Relaxed structures: SrCo2Ga2

One point defect at a time was put into SrCo2Ga2: Co vacancy; Ga vacancy; Co-on-Ga antisite. The perfect cell has 25 atoms. Its lattice was held, and the atoms relaxed.

A neutral Co vacancy in SrCo2Ga2 (I4/mmm), 25-atom cell, relaxed in r2SCAN:
{"group": "I-4", "cell": {"a": 9.323, "c": 10.29}, "sites": [["Co", "2d", 0, 0.5, 0.75], ["Co", "8g", 0.1002, 0.8011, 0.7559], ["Co", "8g", 0.1012, 0.8146, 0.2526], ["Ga", "4e", 0, 0, 0.1361], ["Ga", "8g", 0.0945, 0.3177, 0.3177], ["Ga", "8g", 0.0961, 0.3027, 0.6478], ["Sr", "2b", 0, 0, 0.5], ["Sr", "8g", 0.1076, 0.2978, 0.9941]]}

A neutral Co vacancy in SrCo2Ga2 (I4/mmm), 25-atom cell, relaxed in PBEsol:
{"group": "I-4", "cell": {"a": 9.251, "c": 10.124}, "sites": [["Co", "2d", 0, 0.5, 0.75], ["Co", "8g", 0.1001, 0.799, 0.7547], ["Co", "8g", 0.1042, 0.8154, 0.2544], ["Ga", "4e", 0, 0, 0.1353], ["Ga", "8g", 0.0935, 0.3176, 0.3226], ["Ga", "8g", 0.0952, 0.3049, 0.6389], ["Sr", "2b", 0, 0, 0.5], ["Sr", "8g", 0.1073, 0.2962, 0.9951]]}

A neutral Ga vacancy in SrCo2Ga2 (I4/mmm), 25-atom cell, spin-polarized, relaxed in r2SCAN:
{"group": "I4", "cell": {"a": 9.323, "c": 10.29}, "sites": [["Co", "4b", 0, 0.5, 0.447], ["Co", "8c", 0.0775, 0.8436, 0.4582], ["Co", "8c", 0.0882, 0.7815, 0.953], ["Ga", "2a", 0, 0, 0.8697], ["Ga", "8c", 0.096, 0.296, 0.3399], ["Ga", "8c", 0.1248, 0.3058, 0.0442], ["Sr", "2a", 0, 0, 0.1895], ["Sr", "8c", 0.0981, 0.2967, 0.7023]]}

A neutral Ga vacancy in SrCo2Ga2 (I4/mmm), 25-atom cell, spin-polarized, relaxed in PBEsol:
{"group": "I4", "cell": {"a": 9.251, "c": 10.124}, "sites": [["Co", "4b", 0, 0.5, 0.4497], ["Co", "8c", 0.081, 0.841, 0.46], ["Co", "8c", 0.0913, 0.7905, 0.9502], ["Ga", "2a", 0, 0, 0.8556], ["Ga", "8c", 0.0974, 0.2967, 0.3419], ["Ga", "8c", 0.1187, 0.3045, 0.0467], ["Sr", "2a", 0, 0, 0.1876], ["Sr", "8c", 0.0991, 0.3001, 0.7015]]}

A neutral Co-on-Ga antisite in SrCo2Ga2 (I4/mmm), 25-atom cell, spin-polarized, relaxed in r2SCAN:
{"group": "I4", "cell": {"a": 9.323, "c": 10.29}, "sites": [["Co", "2a", 0, 0, 0.604], ["Co", "4b", 0, 0.5, 0.4464], ["Co", "8c", 0.0823, 0.8368, 0.4577], ["Co", "8c", 0.0892, 0.7886, 0.9486], ["Ga", "2a", 0, 0, 0.8485], ["Ga", "8c", 0.0981, 0.2972, 0.3404], ["Ga", "8c", 0.1201, 0.304, 0.0435], ["Sr", "2a", 0, 0, 0.1882], ["Sr", "8c", 0.1029, 0.3063, 0.7014]]}

A neutral Co-on-Ga antisite in SrCo2Ga2 (I4/mmm), 25-atom cell, spin-polarized, relaxed in PBEsol:
{"group": "I4", "cell": {"a": 9.251, "c": 10.124}, "sites": [["Co", "2a", 0, 0, 0.5812], ["Co", "4b", 0, 0.5, 0.4496], ["Co", "8c", 0.088, 0.8195, 0.4572], ["Co", "8c", 0.0921, 0.8038, 0.9472], ["Ga", "2a", 0, 0, 0.8238], ["Ga", "8c", 0.1037, 0.3003, 0.3445], ["Ga", "8c", 0.1088, 0.3011, 0.0512], ["Sr", "2a", 0, 0, 0.1967], ["Sr", "8c", 0.1012, 0.3045, 0.6997]]}
